Relaxed structures: MgCd2ZnTe4

One point defect at a time was put into MgCd2ZnTe4: Cd-on-Mg antisite; Cd-on-Zn antisite. The perfect cell has 32 atoms. Its lattice was held, and the atoms relaxed.

MgCd2ZnTe4 (P1), relaxed in PBE (VASP):
32
Lattice="-7.596 -6.8669 -0.0045 -6.2195 2.289 -7.8394 8.9724 -2.289 -7.8304" pbc="T T T"
Zn -1.405 -4.579 -13.711
Te 1.237 0 -13.251
Cd -5.537 -4.578 -11.785
Cd 2.059 -2.289 -11.78
Te -2.711 -4.577 -11.342
Te 4.885 -2.288 -11.337
Te -2.711 0.001 -11.342
Mg -2.092 -6.866 -9.801
Mg -9.688 -4.577 -9.805
Mg -2.092 -2.288 -9.801
Te 0.671 -6.867 -9.304
Te -6.925 -4.578 -9.308
Te 0.671 -2.289 -9.304
Cd -6.176 -6.867 -7.802
Cd -13.772 -4.578 -7.807
Cd 1.42 -4.578 -7.798
Cd -6.176 -2.289 -7.802
Te -10.968 -4.578 -7.254
Te -3.372 -6.867 -7.249
Te 4.224 -4.578 -7.245
Te -3.372 -2.289 -7.249
Zn -2.782 -4.579 -5.876
Zn 4.814 -2.29 -5.872
Zn -2.782 -0.001 -5.876
Te -0.139 -4.578 -5.416
Te -7.735 -2.289 -5.421
Te -0.139 0 -5.416
Cd -6.913 -4.578 -3.95
Cd 0.683 -2.289 -3.945
Te -4.087 -4.577 -3.507
Mg -3.469 -2.288 -1.966
Te -0.706 -2.289 -1.469

A neutral Cd-on-Mg antisite in MgCd2ZnTe4 (P1), 32-atom cell, relaxed in PBE (VASP):
32
Lattice="-7.596 -6.8669 -0.0045 -6.2195 2.289 -7.8394 8.9724 -2.289 -7.8304" pbc="T T T"
Zn -1.405 -4.579 -13.718
Te 1.237 0.001 -13.253
Cd -5.547 -4.574 -11.79
Cd 2.047 -2.291 -11.785
Te -2.723 -4.546 -11.364
Te 4.87 -2.32 -11.357
Te -2.713 0.002 -11.338
Cd -2.092 -6.866 -9.796
Mg -9.688 -4.578 -9.804
Mg -2.092 -2.283 -9.796
Te 0.719 -6.867 -9.296
Te -6.926 -4.579 -9.31
Te 0.67 -2.289 -9.305
Cd -6.189 -6.867 -7.801
Cd -13.765 -4.586 -7.802
Cd 1.428 -4.568 -7.794
Cd -6.178 -2.291 -7.804
Te -10.962 -4.582 -7.252
Te -3.375 -2.292 -7.252
Te -3.393 -6.867 -7.22
Te 4.231 -4.573 -7.243
Zn -2.781 -4.573 -5.875
Zn 4.816 -2.291 -5.864
Zn -2.782 -0.004 -5.879
Te -0.14 -4.573 -5.421
Te -7.738 -2.293 -5.424
Te -0.143 -0.002 -5.412
Cd -6.903 -4.578 -3.959
Cd 0.683 -2.29 -3.944
Te -4.081 -4.578 -3.505
Mg -3.466 -2.293 -1.961
Te -0.704 -2.29 -1.469

A neutral Cd-on-Zn antisite in MgCd2ZnTe4 (P1), 32-atom cell, relaxed in PBE (VASP):
32
Lattice="-7.596 -6.8669 -0.0045 -6.2195 2.289 -7.8394 8.9724 -2.289 -7.8304" pbc="T T T"
Cd -4.8 -6.866 -15.628
Zn -1.397 -4.582 -13.702
Te 1.24 0 -13.246
Cd -5.504 -4.601 -11.768
Cd 2.055 -2.291 -11.786
Te 4.878 -2.304 -11.36
Te -2.687 -4.593 -11.332
Te -2.679 0.029 -11.343
Mg -2.095 -6.899 -9.826
Mg -9.674 -4.582 -9.766
Mg -2.092 -2.276 -9.84
Te 0.648 -6.869 -9.28
Te -6.911 -4.577 -9.304
Te 0.658 -2.315 -9.318
Cd 1.457 -4.581 -7.81
Cd -6.211 -2.261 -7.822
Cd 1.378 -0.026 -7.813
Te -3.414 -6.993 -7.325
Te -3.407 -2.164 -7.335
Te -10.973 -4.561 -7.24
Te 4.247 -4.594 -7.232
Cd -2.799 -4.576 -5.89
Zn 4.82 -2.32 -5.873
Zn -2.784 0.033 -5.884
Te -0.002 -4.575 -5.386
Te -7.731 -2.294 -5.422
Te -0.146 0.002 -5.416
Cd -6.959 -4.581 -3.928
Cd 0.722 -2.259 -3.932
Te -4.164 -4.577 -3.378
Mg -3.474 -2.265 -1.947
Te -0.715 -2.263 -1.487
